Relaxed structures: Zr3Au2Zn4

The outermost plane of Zn on both faces of a (001) film of Zr3Au2Zn4 was replaced by Mg, Cu or Hg. The film has 18 atoms in its cell. They relaxed, at the in-plane lattice that an earlier step gave it.

A (001) film of Zr3Au2Zn4, about 14 Å thick ({10-11} on the underlying hexagonal axes), relaxed in PBEsol:
18
Lattice="5.3411 0 0 -1.8766 4.0651 0 0 0 25.5853" pbc="T T F"
Zn 0.644 2.763 6.693
Zr 3.224 1.488 7.047
Au 0.499 0.23 7.254
Zn 2.114 3.442 8.946
Zr -0.576 2.2 9.36
Zn 2.101 0.97 9.593
Au 0.211 0.097 11.206
Zr 1.028 2.94 11.598
Zn 3.718 1.716 12.13
Zn 1.784 0.824 13.455
Zr 2.598 3.665 13.988
Au -0.05 2.443 14.38
Zn 3.4 1.57 15.993
Zr 0.737 0.34 16.225
Zn 1.511 3.163 16.64
Au -0.338 2.31 18.332
Zr 2.278 1.051 18.538
Zn 2.981 3.842 18.892

A (001) film of Zr3Au2Zn4, about 14 Å thick ({10-11} on the underlying hexagonal axes), with Mg for the outermost Zn, relaxed in PBEsol:
18
Lattice="5.3411 0 0 -1.8766 4.0651 0 0 0 25.199" pbc="T T F"
Mg 0.561 2.725 5.971
Au 0.439 0.203 6.981
Zr 3.179 1.468 6.954
Zn 2.126 3.447 8.786
Zr -0.557 2.208 9.117
Zn 2.1 0.97 9.446
Au 0.206 0.095 11.013
Zr 1.012 2.933 11.403
Zn 3.714 1.715 11.934
Zn 1.788 0.825 13.265
Zr 2.613 3.672 13.796
Au -0.045 2.445 14.186
Zn 3.402 1.57 15.753
Zr 0.718 0.331 16.082
Zn 1.499 3.158 16.413
Zr 2.323 1.072 18.245
Au -0.278 2.337 18.219
Mg 3.064 3.88 19.228

A (001) film of Zr3Au2Zn4, about 14 Å thick ({10-11} on the underlying hexagonal axes), with Cu for the outermost Zn, relaxed in PBEsol:
18
Lattice="5.3411 0 0 -1.8766 4.0651 0 0 0 25.199" pbc="T T F"
Cu 0.669 2.774 6.718
Zr 3.193 1.474 6.882
Au 0.517 0.239 7.128
Zn 2.098 3.434 8.75
Zr -0.58 2.198 9.12
Zn 2.131 0.984 9.476
Au 0.199 0.092 11.01
Zr 0.999 2.927 11.407
Zn 3.696 1.706 11.91
Zn 1.806 0.834 13.289
Zr 2.626 3.678 13.792
Au -0.039 2.448 14.189
Zn 3.371 1.556 15.723
Zr 0.74 0.342 16.079
Zn 1.527 3.171 16.45
Au -0.356 2.301 18.071
Zr 2.309 1.066 18.317
Cu 2.957 3.831 18.481

A (001) film of Zr3Au2Zn4, about 14 Å thick ({10-11} on the underlying hexagonal axes), with Hg for the outermost Zn, relaxed in PBEsol:
18
Lattice="5.3411 0 0 -1.8766 4.0651 0 0 0 25.199" pbc="T T F"
Hg 0.744 2.809 6.148
Zr 3.246 1.498 6.822
Au 0.446 0.206 7.092
Zn 2.114 3.442 8.813
Zr -0.59 2.193 9.157
Zn 2.078 0.959 9.366
Au 0.214 0.099 11.019
Zr 1.007 2.931 11.403
Zn 3.712 1.713 11.934
Zn 1.79 0.826 13.265
Zr 2.618 3.674 13.796
Au -0.053 2.441 14.18
Zn 3.424 1.581 15.833
Zr 0.751 0.347 16.042
Zn 1.511 3.163 16.387
Au -0.285 2.334 18.107
Zr 2.256 1.042 18.377
Hg 2.881 3.796 19.051
